Relaxed structures: In5P2Sb3

One point defect at a time was put into In5P2Sb3: P vacancy (site 1 of 2); P vacancy (site 2 of 2); Sb-on-In antisite (site 3 of 5). The perfect cell has 40 atoms. Its lattice was held, and the atoms relaxed.

In5P2Sb3 (Cm), relaxed in r2SCAN+D4:
{"group": "Cm", "cell": {"a": 7.686, "b": 4.438, "c": 18.328, "beta": 98.04}, "sites": [["In", "2a", 0.094, 0.5, 0.7798], ["In", "2a", 0.2006, 0, 0.6], ["In", "2a", 0.3064, 0.5, 0.4198], ["In", "2a", 0.4013, 0, 0.2059], ["In", "2a", 0.4972, 0.5, 0.9928], ["P", "2a", 0.0472, 0.5, 0.6395], ["P", "2a", 0.1528, 0, 0.4589], ["Sb", "2a", 0.2538, 0.5, 0.2638], ["Sb", "2a", 0.3499, 0, 0.0511], ["Sb", "2a", 0.4468, 0.5, 0.8383]]}

A neutral P vacancy (site 1 of 2) in In5P2Sb3 (Cm), 40-atom cell, spin-polarized, relaxed in r2SCAN:
39
Lattice="8.9066 0 0.0003 -4.4533 7.7133 -0.0003 4.4539 -2.5714 18.2228" pbc="T T T"
Sb 4.443 2.577 0.728
Sb -0.008 2.58 0.944
Sb -2.215 6.421 0.948
Sb 2.215 6.43 0.944
In 4.44 2.579 3.606
In -0.007 2.578 3.783
In -2.212 6.419 3.789
In 2.217 6.43 3.783
Sb 2.251 1.304 4.819
Sb 6.634 1.312 4.818
Sb 4.45 5.112 4.819
Sb 0.006 5.139 4.899
In 2.243 1.297 7.701
In 6.656 1.299 7.701
In 4.452 5.122 7.701
In 0 5.142 7.791
P 8.903 0.002 8.383
P 4.45 0.031 8.522
P 2.252 3.842 8.523
P 6.652 3.844 8.522
In 8.912 -0.003 10.971
In 4.454 -0.026 11.144
In 2.194 3.876 11.14
In 6.703 3.869 11.144
P 6.707 -1.272 11.754
P 11.114 -1.275 11.754
P 8.909 2.541 11.754
In 4.469 2.562 13.078
In 6.765 -1.251 14.324
In 11.067 -1.247 14.325
In 8.919 2.48 14.324
Sb 2.481 1.422 15.12
Sb 6.451 1.418 15.118
Sb 4.463 4.854 15.12
Sb 0.008 5.137 15.275
In 2.281 1.32 17.964
In 6.611 1.325 17.963
In 4.451 5.078 17.964
In 0.005 5.14 18.083

A neutral P vacancy (site 1 of 2) in In5P2Sb3 (Cm), 40-atom cell, spin-polarized, relaxed in PBEsol:
39
Lattice="8.8566 -0.0001 0.0006 -4.4283 7.67 -0.0006 4.4295 -2.5574 18.1212" pbc="T T T"
Sb 4.415 2.565 0.698
Sb -0.008 2.565 0.946
Sb 2.202 6.395 0.946
Sb -2.2 6.384 0.951
In 4.41 2.567 3.562
In -0.01 2.561 3.772
In -2.196 6.381 3.779
In 2.205 6.398 3.772
Sb 2.244 1.3 4.805
Sb 6.583 1.313 4.803
Sb 4.425 5.076 4.805
Sb 0.01 5.107 4.894
In 2.229 1.289 7.681
In 6.618 1.293 7.681
In 4.426 5.095 7.681
In 0.001 5.113 7.779
P 8.851 0.003 8.333
P 4.424 0.029 8.472
P 2.239 3.821 8.474
P 6.615 3.824 8.472
In 8.862 -0.003 10.909
In 4.43 -0.042 11.075
In 2.17 3.861 11.072
In 6.679 3.854 11.075
P 6.673 -1.264 11.702
P 11.049 -1.266 11.701
P 8.859 2.523 11.702
In 4.446 2.547 12.879
In 6.747 -1.238 14.262
In 10.988 -1.23 14.262
In 8.874 2.446 14.262
Sb 2.524 1.442 15.02
Sb 6.367 1.437 15.016
Sb 4.441 4.763 15.02
Sb 0.009 5.108 15.185
In 6.563 1.324 17.847
In 2.276 1.316 17.85
In 4.427 5.041 17.85
In 0.007 5.109 17.976

A neutral P vacancy (site 1 of 2) in In5P2Sb3 (Cm), 40-atom cell, spin-polarized, relaxed in r2SCAN+D4:
39
Lattice="8.8755 0 0.0001 -4.4377 7.6864 -0.0001 4.4378 -2.5622 18.1476" pbc="T T T"
Sb 4.426 2.569 0.712
Sb -0.007 2.572 0.944
Sb -2.207 6.399 0.948
Sb 2.207 6.407 0.944
In 4.423 2.571 3.579
In -0.007 2.57 3.772
In -2.202 6.396 3.778
In 2.209 6.408 3.772
Sb 2.246 1.3 4.801
Sb 6.606 1.31 4.799
Sb 4.435 5.091 4.801
Sb 0.007 5.12 4.891
In 2.236 1.293 7.672
In 6.632 1.295 7.672
In 4.436 5.104 7.672
In 0 5.124 7.771
P 8.872 0.002 8.346
P 4.434 0.032 8.49
P 2.246 3.828 8.492
P 6.627 3.83 8.49
In 8.88 -0.003 10.928
In 4.439 -0.018 11.104
In 2.196 3.856 11.101
In 6.673 3.851 11.104
P 6.683 -1.269 11.704
P 11.075 -1.27 11.702
P 8.878 2.533 11.704
In 4.453 2.553 12.995
In 6.743 -1.247 14.267
In 11.023 -1.24 14.266
In 8.889 2.47 14.267
Sb 6.421 1.417 15.047
Sb 2.481 1.422 15.052
Sb 4.447 4.826 15.052
Sb 0.005 5.121 15.211
In 2.276 1.317 17.886
In 6.583 1.324 17.881
In 4.435 5.057 17.886
In 0.004 5.122 18.009

A neutral P vacancy (site 2 of 2) in In5P2Sb3 (Cm), 40-atom cell, relaxed in r2SCAN:
39
Lattice="8.9066 0 0.0003 -4.4533 7.7133 -0.0003 4.4539 -2.5714 18.2228" pbc="T T T"
Sb 0.022 2.582 0.939
Sb 2.226 6.4 0.939
Sb 4.428 2.583 0.951
Sb -2.262 6.446 1.013
In -0.001 2.538 3.783
In 4.343 2.633 3.788
In 2.253 6.442 3.783
In -2.356 6.5 3.88
Sb -0.046 5.167 4.742
Sb 6.609 1.324 4.776
Sb 2.191 1.353 5.025
Sb 4.375 5.136 5.025
In -0.545 5.455 7.479
In 6.707 1.268 7.618
In 2.159 1.513 7.982
In 4.221 5.084 7.982
P 8.89 0.007 8.374
P 4.425 0.071 8.394
P 6.603 3.842 8.394
In 2.472 3.712 10.429
In 8.894 0.005 10.933
In 4.545 -0.088 10.963
In 6.8 3.818 10.963
P 6.747 -1.434 11.566
P 11.166 -1.307 11.648
P 4.572 2.5 11.608
P 9.066 2.584 11.567
In 6.72 -1.37 14.128
In 8.998 2.576 14.129
In 11.154 -1.3 14.203
In 4.478 2.554 14.166
Sb 6.741 1.248 15.164
Sb 2.268 1.273 15.3
Sb 0.027 5.125 15.27
Sb 4.482 5.11 15.3
In 6.688 1.278 18
In 2.226 1.305 18.134
In -0.008 5.145 18.087
In 4.434 5.13 18.134

A neutral P vacancy (site 2 of 2) in In5P2Sb3 (Cm), 40-atom cell, relaxed in PBEsol:
39
Lattice="8.8566 -0.0001 0.0006 -4.4283 7.67 -0.0006 4.4295 -2.5574 18.1212" pbc="T T T"
Sb 0.027 2.569 0.936
Sb 4.398 2.572 0.942
Sb 2.215 6.359 0.936
Sb -2.255 6.414 1.019
In 0.004 2.513 3.765
In 4.307 2.625 3.761
In 2.252 6.407 3.765
In -2.345 6.466 3.871
Sb -0.042 5.136 4.713
Sb 6.561 1.324 4.751
Sb 2.181 1.348 5.026
Sb 4.35 5.105 5.026
In -0.555 5.431 7.437
In 6.668 1.261 7.583
In 2.148 1.533 7.965
In 4.173 5.039 7.965
P 8.846 0.004 8.312
P 4.394 0.085 8.347
P 6.55 3.819 8.347
In 2.454 3.694 10.396
In 4.522 -0.093 10.904
In 8.851 0 10.863
In 6.768 3.796 10.904
P 6.715 -1.436 11.485
P 4.551 2.483 11.529
P 9.027 2.568 11.485
P 11.104 -1.3 11.566
In 6.689 -1.374 14.036
In 8.961 2.56 14.037
In 11.092 -1.294 14.109
In 4.454 2.539 14.074
Sb 6.708 1.237 15.058
Sb 2.26 1.263 15.219
Sb 0.026 5.095 15.179
Sb 4.462 5.077 15.219
In 6.65 1.272 17.881
In 2.216 1.301 18.04
In -0.01 5.117 17.981
In 4.408 5.097 18.039

A neutral P vacancy (site 2 of 2) in In5P2Sb3 (Cm), 40-atom cell, relaxed in r2SCAN+D4:
39
Lattice="8.8755 0 0.0001 -4.4377 7.6864 -0.0001 4.4378 -2.5622 18.1476" pbc="T T T"
Sb 0.025 2.574 0.934
Sb 4.41 2.576 0.945
Sb 2.22 6.374 0.934
Sb -2.255 6.424 1.023
In 0.001 2.525 3.766
In 4.325 2.625 3.77
In 2.249 6.42 3.766
In -2.345 6.476 3.88
Sb -0.038 5.144 4.727
Sb 6.584 1.32 4.754
Sb 2.185 1.351 5.015
Sb 4.358 5.115 5.015
In -0.535 5.431 7.454
In 6.684 1.263 7.587
In 2.151 1.517 7.954
In 4.197 5.062 7.954
P 8.861 0.006 8.334
P 4.409 0.074 8.358
P 6.576 3.827 8.358
In 2.463 3.7 10.363
In 4.529 -0.087 10.919
In 8.861 0.006 10.886
In 6.775 3.804 10.919
P 6.722 -1.434 11.511
P 9.039 2.578 11.511
P 11.125 -1.301 11.598
P 4.55 2.495 11.555
In 6.696 -1.37 14.067
In 11.112 -1.294 14.147
In 4.457 2.549 14.104
In 8.97 2.569 14.067
Sb 6.717 1.244 15.088
Sb 2.259 1.27 15.242
Sb 0.026 5.107 15.208
Sb 4.465 5.092 15.242
In 6.664 1.275 17.914
In -0.008 5.126 18.014
In 2.218 1.303 18.066
In 4.416 5.111 18.066

A neutral Sb-on-In antisite (site 3 of 5) in In5P2Sb3 (Cm), 40-atom cell, spin-polarized, relaxed in r2SCAN:
40
Lattice="8.9066 0 0.0003 -4.4533 7.7133 -0.0003 4.4539 -2.5714 18.2228" pbc="T T T"
Sb -0.009 2.57 0.909
Sb 4.458 2.568 0.911
Sb 2.223 6.436 0.909
Sb -2.228 6.428 0.973
In -0.007 2.574 3.732
In 4.452 2.572 3.734
In 2.221 6.433 3.732
In -2.232 6.431 3.821
Sb 2.222 1.317 4.825
Sb 6.676 1.288 4.787
Sb 0.019 5.131 4.826
Sb 4.423 5.131 4.825
In 6.677 1.287 7.621
In 2.224 1.28 7.674
In -0.009 5.147 7.675
In 4.456 5.147 7.674
P 4.452 0.003 8.34
P 8.902 0.002 8.34
P 6.677 3.856 8.34
P 2.224 3.858 8.51
In 4.455 -0.003 10.897
In 8.911 -0.003 10.898
In 6.683 3.857 10.897
Sb 2.23 3.855 11.118
P 11.137 -1.288 11.646
P 6.683 -1.158 11.628
P 4.578 2.499 11.632
P 8.797 2.504 11.628
In 6.684 -1.271 14.192
In 11.138 -1.288 14.213
In 4.481 2.555 14.194
In 8.896 2.56 14.192
Sb 2.233 1.296 15.248
Sb 4.448 5.132 15.248
Sb 6.69 1.28 15.288
Sb 0.014 5.134 15.252
In 2.224 1.305 18.079
In 6.68 1.286 18.105
In 0.015 5.133 18.084
In 4.435 5.134 18.079

A neutral Sb-on-In antisite (site 3 of 5) in In5P2Sb3 (Cm), 40-atom cell, spin-polarized, relaxed in PBEsol:
40
Lattice="8.8566 -0.0001 0.0006 -4.4283 7.67 -0.0006 4.4295 -2.5574 18.1212" pbc="T T T"
Sb -0.01 2.556 0.902
Sb 4.433 2.554 0.904
Sb 2.21 6.401 0.902
Sb -2.215 6.392 0.982
In -0.008 2.56 3.708
In 4.428 2.557 3.71
In 2.208 6.397 3.708
In -2.22 6.395 3.815
Sb 2.209 1.316 4.804
Sb 6.639 1.28 4.764
Sb 0.022 5.101 4.806
Sb 4.393 5.099 4.804
In 2.21 1.279 7.638
In 6.639 1.281 7.584
In -0.004 5.116 7.639
In 4.426 5.116 7.638
P 4.426 0.003 8.289
P 8.851 0.003 8.29
P 6.639 3.835 8.289
P 2.211 3.837 8.461
In 4.428 -0.005 10.836
In 8.865 -0.005 10.837
In 6.647 3.838 10.836
Sb 2.22 3.832 11.065
P 11.075 -1.281 11.58
P 6.647 -1.159 11.555
P 4.549 2.487 11.559
P 8.755 2.493 11.555
In 6.648 -1.269 14.105
In 11.076 -1.281 14.135
In 4.457 2.54 14.108
In 8.851 2.548 14.105
Sb 2.223 1.29 15.165
Sb 6.656 1.271 15.194
Sb 0.016 5.104 15.169
Sb 4.422 5.1 15.165
In 2.212 1.302 17.979
In 6.643 1.278 17.997
In 0.02 5.102 17.984
In 4.407 5.103 17.979

A neutral Sb-on-In antisite (site 3 of 5) in In5P2Sb3 (Cm), 40-atom cell, spin-polarized, relaxed in r2SCAN+D4:
40
Lattice="8.8755 0 0.0001 -4.4377 7.6864 -0.0001 4.4378 -2.5622 18.1476" pbc="T T T"
Sb -0.011 2.561 0.904
Sb 4.443 2.559 0.906
Sb 2.215 6.415 0.904
Sb -2.22 6.406 0.977
In -0.008 2.564 3.715
In 4.437 2.563 3.717
In 2.213 6.411 3.715
In -2.224 6.408 3.816
Sb 2.214 1.316 4.81
Sb 6.653 1.283 4.77
Sb 0.022 5.111 4.812
Sb 4.405 5.111 4.81
In 2.216 1.28 7.648
In 6.654 1.283 7.593
In -0.005 5.127 7.649
In 4.437 5.127 7.648
P 4.436 0.002 8.3
P 8.872 0.002 8.301
P 6.654 3.844 8.3
P 2.217 3.845 8.488
In 4.437 -0.004 10.849
In 6.66 3.846 10.849
In 8.882 -0.004 10.85
Sb 2.222 3.841 11.09
P 11.098 -1.283 11.594
P 6.66 -1.152 11.572
P 4.563 2.49 11.576
P 8.765 2.495 11.572
In 6.66 -1.265 14.128
In 4.466 2.546 14.13
In 8.864 2.551 14.128
In 11.098 -1.283 14.154
Sb 2.225 1.293 15.183
Sb 6.666 1.275 15.225
Sb 0.015 5.115 15.187
Sb 4.43 5.113 15.183
In 2.216 1.304 18.003
In 6.656 1.281 18.03
In 0.017 5.114 18.007
In 4.416 5.115 18.003
